Mn2AlIn3 (Fmmm)

Mn2AlIn3 was modelled from MnGa2 (P4/mmm) by replacing Ga by Al, then replacing 75% of the Al by In in an ordered pattern.

Method
We optimised the atoms and lattice with plane-wave r2SCAN, keeping the symmetry. For comparison we relaxed it with the hybrid HSE06, PBEsol and the machine-learned potential PET-OMat-S.

Computing times, on virtual CPUs of a shared AMD EPYC server
Method | k-points | One run
r2SCAN | 9×9×9 | 2.4 min on 1 CPU
PBEsol | 9×9×9 | 87 s on 1 CPU
HSE06 | 7×7×7 | 68 s on 8 CPUs
PET-OMat-S | n/a | 1.2 s on 1 CPU
PBEsol+DMFT (w2dynamics) | 8×8×8 | not given
One run is the wall time to compute the 6-atom cell from scratch, at fixed geometry with those k-points, plus any analysis of its bands, orbitals and charges, which differs between methods. DMFT's k-points and times are for primitive cells, which can have fewer atoms, and one run covers its bands and all the iterations of its loop.

A machine-learned potential finds that this structure, once disturbed, distorts and gains at least 7 meV per atom. r2SCAN tends to overstate a metal's moments. The formation energy's elemental references include antiferromagnetic fcc Mn. HSE06 tends to make a metal's bands too wide and its moments too large, so a GGA is often nearer to measurement. The density of states is a broadened average over interpolated bands, and can be 20% or more from the value at the Fermi level itself. The spins were started parallel, and another order may lie lower.

Properties
Property | r2SCAN | HSE06 | PBEsol | PET-OMat-S
Formation energy (eV/atom) | −0.017 | 0.067 | 0.090 | 0.072
Spin moment per atom (μB) | 1.03 | 1.25 | 0.63 | n/a
Volume per atom (Å³) | 21.16 | 22.61 | 19.20 | 19.66
Bulk modulus (GPa) | n/a | 46 | 85 | 73
Density of states within 0.4 eV of E_F (states/eV per atom) | 0.50 | 0.38 | 0.64 | n/a
Shear modulus (GPa) | n/a | 31 | 55 | 45

It has no band gap in r2SCAN, and the states at the Fermi level are mainly Mn d and In p. It has none in HSE06 either. Dynamical mean-field theory (PBEsol+DMFT in w2dynamics; U = 6 eV and J = 0.76 eV on Mn d) describes the paramagnet at 600 K. Such results depend on U and J. The paramagnet is a bad metal, in which d electrons of Mn scatter too strongly to form quasiparticles, so it has no mass enhancement. It has unscreened d moments of up to 2.7 μB.

Stability
At 0 K, r2SCAN finds no imaginary vibration at the zone centre, though HSE06 finds it unstable, with imaginary vibration at the zone centre (down to 42i cm⁻¹).

Structure
The crystal is orthorhombic (Fmmm). Its primitive cell in fractional coordinates:
a, b, c = 5.577, 5.429, 5.429 Å; α, β, γ = 115.11°, 73.73°, 73.73°
Mn 0 0 0
Mn 0 0.5 0.5
In 0 0.5 0
In 0.5 0 0
In 0.5 0.5 0.5
Al 0 0 0.5